Relaxed structures: HfZrN2

Films of HfZrN2 with (110) faces were cut to different thicknesses. Each has the bulk's composition, and bare surfaces. Indices refer to the conventional cell of the ordered crystal (P4/mmm). On the cubic axes of the simpler crystal in which Zr and Hf aren't told apart, (110) is of the type {100}. The in-plane lattice was held at the bulk's, and all atoms relaxed.

The (110) surface of HfZrN2 (P4/mmm), 4.6 Å film, relaxed in PBE (Quantum ESPRESSO):
8
Lattice="4.574 0 0 0 4.565 0 0 0 15.2827" pbc="T T F"
N 2.287 0 6.529
N 0 2.283 6.452
Zr 0 0 6.574
Hf 2.287 2.283 6.573
Hf 2.287 0 8.71
Zr 0 2.283 8.708
N 0 0 8.831
N 2.287 2.283 8.754

The (110) surface of HfZrN2 (P4/mmm), 6.8 Å film, relaxed in PBE (Quantum ESPRESSO):
12
Lattice="4.574 0 0 0 4.565 0 0 0 17.5654" pbc="T T F"
N 2.287 0 6.424
N 0 2.283 6.381
Zr 0 0 6.624
Hf 2.287 2.283 6.639
N 0 0 8.783
Hf 2.287 0 8.783
Zr 0 2.283 8.783
N 2.287 2.283 8.783
Zr 0 0 10.941
Hf 2.287 2.283 10.926
N 2.287 0 11.141
N 0 2.283 11.184

The (110) surface of HfZrN2 (P4/mmm), 9.1 Å film, relaxed in PBE (Quantum ESPRESSO):
16
Lattice="4.574 0 0 0 4.565 0 0 0 19.8481" pbc="T T F"
N 0 2.283 6.418
N 2.287 0 6.476
Zr 0 0 6.593
Hf 2.287 2.283 6.617
N 0 0 8.757
Hf 2.287 0 8.811
Zr 0 2.283 8.788
N 2.287 2.283 8.756
Hf 2.287 2.283 11.037
Zr 0 0 11.06
N 2.287 0 11.092
N 0 2.283 11.091
Hf 2.287 0 13.231
Zr 0 2.283 13.255
N 0 0 13.43
N 2.287 2.283 13.372
